Relaxed structures: Sc2InGa2N5

Biaxial strain was applied to Sc2InGa2N5 in the (0001) plane. Positive strain is tensile. Indices refer to the conventional cell of the ordered crystal (R-3m). The atoms and the rest of the lattice relaxed, so that the only stress is the imposed one.

Sc2InGa2N5 (R-3m), +0.75% biaxial strain in the (0001) plane, relaxed in PBE (Quantum ESPRESSO):
{"group": "R-3m", "cell": {"a": 3.187, "c": 38.258}, "sites": [["Ga", "6c", 0, 0, 0.4015], ["In", "3a", 0, 0, 0], ["N", "3b", 0, 0, 0.5], ["N", "6c", 0, 0, 0.0993], ["N", "6c", 0, 0, 0.296], ["Sc", "6c", 0, 0, 0.2008]]}

Sc2InGa2N5 (R-3m), +1.5% biaxial strain in the (0001) plane, relaxed in PBE (Quantum ESPRESSO):
{"group": "R-3m", "cell": {"a": 3.21, "c": 38.136}, "sites": [["Ga", "6c", 0, 0, 0.4015], ["In", "3a", 0, 0, 0], ["N", "3b", 0, 0, 0.5], ["N", "6c", 0, 0, 0.0994], ["N", "6c", 0, 0, 0.296], ["Sc", "6c", 0, 0, 0.2008]]}

Sc2InGa2N5 (R-3m), +2.25% biaxial strain in the (0001) plane, relaxed in PBE (Quantum ESPRESSO):
{"group": "R-3m", "cell": {"a": 3.234, "c": 38.015}, "sites": [["Ga", "6c", 0, 0, 0.4015], ["In", "3a", 0, 0, 0], ["N", "3b", 0, 0, 0.5], ["N", "6c", 0, 0, 0.0994], ["N", "6c", 0, 0, 0.2961], ["Sc", "6c", 0, 0, 0.2008]]}

Sc2InGa2N5 (R-3m), +2.25% biaxial strain in the (0001) plane, other dimensions held, relaxed in PBE (Quantum ESPRESSO):
{"group": "R-3m", "cell": {"a": 3.234, "c": 38.381}, "sites": [["Ga", "6c", 0, 0, 0.4016], ["In", "3a", 0, 0, 0], ["N", "3b", 0, 0, 0.5], ["N", "6c", 0, 0, 0.0995], ["N", "6c", 0, 0, 0.296], ["Sc", "6c", 0, 0, 0.2008]]}
